Crystal record: La5FeAg2 (Pbam)

The starting structure is a calculated one from the Alexandria database (agm006003056).

We optimised the atoms and lattice with plane-wave PBEsol in our DFT code, keeping the symmetry. We then ran the hybrid HSE06 (our DFT code) and the hybrid HISS (our DFT code) on the result. For comparison we relaxed it with the machine-learned potential PET-OMat-S.

Computing times, on virtual CPUs of a shared AMD EPYC server
Method | k-points | One run
PBEsol (our DFT code) | 3×3×7 | 78 s on 1 CPU
r2SCAN (VASP) | 3×3×7 | not given
HSE06 (our DFT code) | 3×3×7 | 3.6 min on 8 CPUs
HISS (our DFT code) | 3×3×7 | 3.9 min on 8 CPUs
PET-OMat-S | n/a | under 1 s on 1 CPU
One run is the wall time to compute the 16-atom cell from scratch, at fixed geometry with those k-points, plus any analysis of its bands, orbitals and charges, which differs between methods.

PBEsol: This metal's shear constants change too much with the k-mesh or smearing to give. The properties listed below are for a state with no moment on Fe. HSE06 tends to make a metal's bands too wide and its moments too large, so a GGA is often nearer to measurement. HISS tends to make a metal's bands too wide and its moments too large, so a GGA is often nearer to measurement. HISS is a doubly range-separated hybrid on PBE, with exact exchange only at middle range. The density of states is a broadened average over interpolated bands, and can be 20% or more from the value at the Fermi level itself.

Orthorhombic, Pbam (No. 55), with a = 9.053 Å, b = 12.169 Å, c = 4.090 Å
Fe 2c (0, 1/2, 0)
Ag 4h (0.413, 0.3249, 1/2)
La 2a (0, 0, 0), 4g (0.132, 0.3041, 0), 4h (0.323, 0.0704, 1/2)

Property | Method and value
Formation energy (eV/atom) | PBEsol gives −0.093, PET-OMat-S gives −0.127
Volume per atom (Å³) | PBEsol gives 28.16, PET-OMat-S gives 30.19
Bulk modulus (GPa) | PBEsol gives 44, PET-OMat-S gives 35
Density of states within 0.4 eV of E_F (states/eV per atom) | PBEsol gives 1.17, HSE06 gives 0.91, HISS gives 0.88

It has no band gap in PBEsol. It has none in HSE06 or HISS either.

At 0 K, PET-OMat-S finds a vibration that is very soft or unstable.